Computed properties of Sn7S5SeTe (R3m)

This crystal was built from Pb7S5SeTe (R3m; itself made from PbS by substitution) by replacing Pb by Sn.

Method
PBEsol: plane-wave DFT (our DFT code), gave the structure
MACE-MPA-0: machine-learned potential, relaxed for itself
r2SCAN: meta-GGA DFT (our DFT code), relaxed for itself

Computing times, on virtual CPUs of a shared AMD EPYC server
Method | k-points | One run
PBEsol (our DFT code) | 7×7×7 | 2.7 min on 1 CPU
r2SCAN (our DFT code) | 7×7×7 | 78 s on 2 CPUs
PBE0 (our DFT code) | 4×4×4 | 1.8 min on 6 CPUs
HSE06 (our DFT code) | 4×4×4 | 69 s on 6 CPUs
MACE-MPA-0 | n/a | under 1 s on 1 CPU
One run is the wall time to compute the 14-atom cell from scratch, at fixed geometry with those k-points, plus any analysis of its bands, orbitals and charges, which differs between methods. Semilocal runs correct the energies, forces and stresses of PBE0 (our DFT code) and HSE06 (our DFT code) for a coarse k-mesh, and a single run's time leaves them out.

The formation energy's elemental references include the S8 molecule.

Structure
The crystal is trigonal (R3m). Its primitive cell in fractional coordinates:
a, b, c = 4.141, 4.141, 23.676 Å; α, β, γ = 95.02°, 90°, 60°
S 0.6466 0.7067 0.0601
S 0.2122 0.5756 0.3633
S 0.7837 0.4326 0.6489
S 0.0713 0.8574 0.7861
S 0.3589 0.2822 0.9234
Se 0.498 0.0039 0.5059
Te 0.9294 0.1412 0.2118
Sn 0.0027 0.9946 0.9919
Sn 0.2906 0.4188 0.1282
Sn 0.5681 0.8638 0.2957
Sn 0.8561 0.2879 0.4318
Sn 0.1398 0.7204 0.5807
Sn 0.4275 0.1451 0.7176
Sn 0.7151 0.5699 0.8548

Properties
Property | PBEsol | MACE-MPA-0 | r2SCAN
Formation energy (eV/atom) | −0.433 | −0.386 | −0.379
Volume per atom (Å³) | 24.98 | 26.53 | 25.92
Bulk modulus (GPa) | 58 | n/a | n/a
Shear modulus (GPa) | 32 | n/a | n/a
Debye temperature from elasticity (K) | 269 | n/a | n/a

It has no band gap in PBEsol. LMBJ in the program VASP has no result, as it failed a test of convergence.

Stability
The polar vibrations of monochalcogenides of Ge, Sn or Pb are sensitive to the pseudopotential, the basis and, with a narrow gap or none, the k-mesh. Under one functional, two programs can differ on them by tens of cm⁻¹, and even on whether the cell is stable, so a difference between methods needn't come from the functional. At 0 K, PBEsol finds no imaginary vibration at the zone centre, though r2SCAN finds it unstable, with imaginary vibration at the zone centre (down to 79i cm⁻¹).